Computed properties of IrCoNiAl3 (P3m1)

This crystal was derived from RuCoNiAl3 (P3m1; itself made from NiAl by substitution) by replacing Ru by Ir.

How was it computed?
PBE: plane-wave DFT (VASP), gave the structure
PET-OMat-S: machine-learned potential, relaxed for itself
SCAN: meta-GGA DFT (GPAW), at the PBE geometry

Computing times, on virtual CPUs of a shared server
Method | k-points | One run
PBE (VASP) | 11×11×8 | not given
SCAN (GPAW) | 11×11×8 | 6.5 min on 8 CPUs
PET-OMat-S | n/a | under 1 s on 1 CPU
One run is the wall time to compute the 6-atom cell from scratch, at fixed geometry with those k-points, plus any analysis of its bands, orbitals and charges, which differs between methods.

The density of states is a broadened average over interpolated bands, and can be 20% or more from the value at the Fermi level itself. Bulk IrCoNiAl3 was computed with parallel spins. At its relaxed geometry under PBE, the lower of two antiparallel starts ends within 15 meV per magnetic atom, so the true order is left open.

Where are the atoms?
data_IrCoNiAl3
_symmetry_space_group_name_H-M 'P3m1'
_symmetry_Int_Tables_number 156
_cell_length_a 4.15
_cell_length_b 4.15
_cell_length_c 5.093
_cell_angle_alpha 90
_cell_angle_beta 90
_cell_angle_gamma 120
loop_
_atom_site_label
_atom_site_fract_x
_atom_site_fract_y
_atom_site_fract_z
Al1 0.6667 0.3333 0.8229
Al2 0 0 0.4981
Al3 0.3333 0.6667 0.1797
Co1 0.6667 0.3333 0.3312
Ni1 0.3333 0.6667 0.6685
Ir1 0 0 0.9996

What does the calculation predict?
Property | Method and value
Formation energy (eV/atom) | PBE gives −0.709, PET-OMat-S gives −0.711
Spin moment per atom (μB) | PBE gives 0.15, SCAN gives 0.26
Volume per atom (Å³) | PBE gives 12.66, PET-OMat-S gives 12.62
Bulk modulus (GPa) | PET-OMat-S gives 178
Density of states at E_F (states/eV per atom) | PBE gives 0.55, SCAN gives 0.28

It has no band gap in PBE, and the states at the Fermi level are mainly Co d and Ni d.

What is known of its stability?
At 0 K, PET-OMat-S finds no imaginary vibration in a supercell of 48 atoms.